Crystal record: Ru4Cu (Immm)

This crystal was derived from Ru4Ni (Immm; itself made from Ru by substitution) by replacing Ni by Cu.

Method
We optimised the atoms and lattice with plane-wave r2SCAN in VASP, keeping the symmetry. For comparison we relaxed it with the machine-learned potential PET-OMat-S.

Computing times, on virtual CPUs of a shared AMD EPYC server
Method | k-points | One run
r2SCAN (VASP) | 13×13×13 | 3.5 min on 12 CPUs
MS-B86bl (VASP) | 13×13×13 | 5.5 min on 8 CPUs
PET-OMat-S | n/a | under 1 s on 1 CPU
One run is the wall time to compute the 5-atom cell from scratch, at fixed geometry with those k-points, plus any analysis of its bands, orbitals and charges, which differs between methods.

The density of states is a broadened average over interpolated bands, and can be 20% or more from the value at the Fermi level itself.

Structure
Orthorhombic, Immm (No. 71), with a = 2.692 Å, b = 3.726 Å, c = 13.240 Å
Cu 2a (0, 0, 0)
Ru 4i (0, 0, 0.3991), 4i (0, 0, 0.1948)

Stability
At 0 K, PET-OMat-S finds no imaginary vibration in a supercell of 40 atoms. In r2SCAN it is unstable against its elements.

Properties
Formation energy (eV/atom): r2SCAN gives 0.192, PET-OMat-S gives 0.195
Volume per atom (Å³): r2SCAN gives 13.28, PET-OMat-S gives 13.50
Bulk modulus (GPa): PET-OMat-S gives 254
Density of states at E_F (states/eV per atom): r2SCAN gives 1.00

It has no band gap in r2SCAN, and the states at the Fermi level are mainly Ru d.